Monoclinic La6GeTe5 from first principles

The starting structure is a calculated one from the Alexandria database (agm006119944).

How was it computed?
Structure relaxed by r2SCAN in our DFT code. Also run on that structure: the hybrid HSE06 (our DFT code). Relaxed separately: PBEsol (our DFT code) and the machine-learned potential MACE-MPA-0.

Computing times, on virtual CPUs of a shared AMD EPYC server
Method | k-points | One run
r2SCAN (our DFT code) | 5×5×5 | 83 s on 2 CPUs
r2SCAN (VASP) | 5×5×5 | not given
PBEsol (our DFT code) | 5×5×5 | 1.7 min on 1 CPU
r2SCAN+rVV10 (our DFT code) | 5×5×5 | 48 s on 2 CPUs
HSE06 (our DFT code) | 5×5×5 | 58 s on 12 CPUs
HSE03 (our DFT code) | 5×5×5 | 62 s on 12 CPUs
MACE-MPA-0 | n/a | under 1 s on 1 CPU
One run is the wall time to compute the 12-atom cell from scratch, at fixed geometry with those k-points, plus any analysis of its bands, orbitals and charges, which differs between methods.

HSE06 tends to make a metal's bands too wide and its moments too large, so a GGA is often nearer to measurement. The density of states is a broadened average over interpolated bands, and can be 20% or more from the value at the Fermi level itself.

Where are the atoms?
data_La6GeTe5
_symmetry_space_group_name_H-M 'C2/m'
_symmetry_Int_Tables_number 12
_cell_length_a 7.925
_cell_length_b 13.718
_cell_length_c 7.926
_cell_angle_alpha 90
_cell_angle_beta 109.44
_cell_angle_gamma 90
loop_
_atom_site_label
_atom_site_fract_x
_atom_site_fract_y
_atom_site_fract_z
Ge1 0 0 0
Te1 0 0.5 0.5
Te2 0 0.3343 0
Te3 0 0.1727 0.5
La1 0.2333 0 0.76
La2 0.2356 0.1573 0.2362

What is known of its stability?
At 0 K, PBEsol finds no imaginary vibration at the zone centre.

What does the calculation predict?
Property | r2SCAN | HSE06 | PBEsol | MACE-MPA-0
Formation energy (eV/atom) | −1.764 | n/a | −1.521 | −1.550
Volume per atom (Å³) | 33.86 | n/a | 32.22 | 33.64
Bulk modulus (GPa) | n/a | n/a | 60 | 52
Density of states within 0.4 eV of E_F (states/eV per atom) | 0.55 | 0.44 | 0.56 | n/a
Shear modulus (GPa) | n/a | n/a | 30 | 27
Debye temperature from elasticity (K) | n/a | n/a | 220 | 210
Highest phonon at Γ (cm⁻¹) | n/a | n/a | 164 | 145

It has no band gap in r2SCAN, and the states at the Fermi level are mainly La d. It has none in HSE06 or HSE03 either.